Relaxed structures: YSn3

The amount of Hf in YSn3 was varied, by putting it in place of one Y atom in cells of 32 and 16 atoms. In each cell the atoms and the lattice relaxed.

YSn3 (Pm-3m), relaxed in r2SCAN (VASP):
{"group": "Pm-3m", "cell": {"a": 4.697}, "sites": [["Sn", "3c", 0, 0.5, 0.5], ["Y", "1a", 0, 0, 0]]}

YSn3 (Pm-3m), relaxed in MS2 (GPAW):
{"group": "Pm-3m", "cell": {"a": 4.645}, "sites": [["Sn", "3c", 0, 0.5, 0.5], ["Y", "1a", 0, 0, 0]]}

Hf substituting for Y in YSn3 (Pm-3m), 12.5% Hf, relaxed in r2SCAN (VASP):
{"group": "Pm-3m", "cell": {"a": 9.364}, "sites": [["Hf", "1a", 0, 0, 0], ["Sn", "12i", 0, 0.2448, 0.2448], ["Sn", "12j", 0.2496, 0.2496, 0.5], ["Y", "1b", 0.5, 0.5, 0.5], ["Y", "3c", 0, 0.5, 0.5], ["Y", "3d", 0, 0, 0.5]]}

Hf substituting for Y in YSn3 (Pm-3m), 12.5% Hf, relaxed in LDA (VASP):
{"group": "Pm-3m", "cell": {"a": 9.178}, "sites": [["Hf", "1a", 0, 0, 0], ["Sn", "12i", 0, 0.246, 0.246], ["Sn", "12j", 0.2496, 0.2496, 0.5], ["Y", "1b", 0.5, 0.5, 0.5], ["Y", "3c", 0, 0.5, 0.5], ["Y", "3d", 0, 0, 0.5]]}

Hf substituting for Y in YSn3 (Pm-3m), 25% Hf, relaxed in r2SCAN (VASP):
{"group": "Im-3m", "cell": {"a": 9.333}, "sites": [["Hf", "2a", 0, 0, 0], ["Sn", "24h", 0, 0.2453, 0.2453], ["Y", "6b", 0, 0, 0.5]]}

Hf substituting for Y in YSn3 (Pm-3m), 25% Hf, relaxed in LDA (VASP):
{"group": "Im-3m", "cell": {"a": 9.154}, "sites": [["Hf", "2a", 0, 0, 0], ["Sn", "24h", 0, 0.2463, 0.2463], ["Y", "6b", 0, 0, 0.5]]}

Hf substituting for Y in YSn3 (Pm-3m), 25% Hf, relaxed in PBE (GPAW):
{"group": "Im-3m", "cell": {"a": 9.38}, "sites": [["Hf", "2a", 0, 0, 0], ["Sn", "24h", 0, 0.2459, 0.2459], ["Y", "6b", 0, 0, 0.5]]}

Hf substituting for Y in YSn3 (Pm-3m), 25% Hf, relaxed in MS2 (GPAW):
{"group": "Im-3m", "cell": {"a": 9.232}, "sites": [["Hf", "2a", 0, 0, 0], ["Sn", "24h", 0, 0.2459, 0.2459], ["Y", "6b", 0, 0, 0.5]]}
